Relaxed structures: RbH8AlN4

In RbH8AlN4, every Al atom was replaced by Sc, Ga or In. Each began in the structure of RbH8AlN4, and the atoms and the lattice relaxed within its symmetry.

RbH8AlN4 (P4/n), relaxed in PBEsol (VASP):
{"group": "P4/n", "origin": 2, "cell": {"a": 7.146, "c": 5.181}, "sites": [["Al", "2a", 0.25, 0.75, 0], ["H", "8g", 0.0425, 0.422, 0.7938], ["H", "8g", 0.0675, 0.7211, 0.4098], ["N", "8g", 0.0758, 0.6574, 0.2326], ["Rb", "2c", 0.25, 0.25, 0.2194]]}

RbH8ScN4 (P4/n), held on the lattice of RbH8AlN4, relaxed in PBEsol (VASP):
{"group": "P4/n", "origin": 2, "cell": {"a": 7.146, "c": 5.181}, "sites": [["H", "8g", 0.0748, 0.4199, 0.7614], ["H", "8g", 0.1022, 0.6159, 0.4384], ["N", "8g", 0.055, 0.6436, 0.2542], ["Rb", "2c", 0.25, 0.25, 0.2692], ["Sc", "2a", 0.25, 0.75, 0]]}
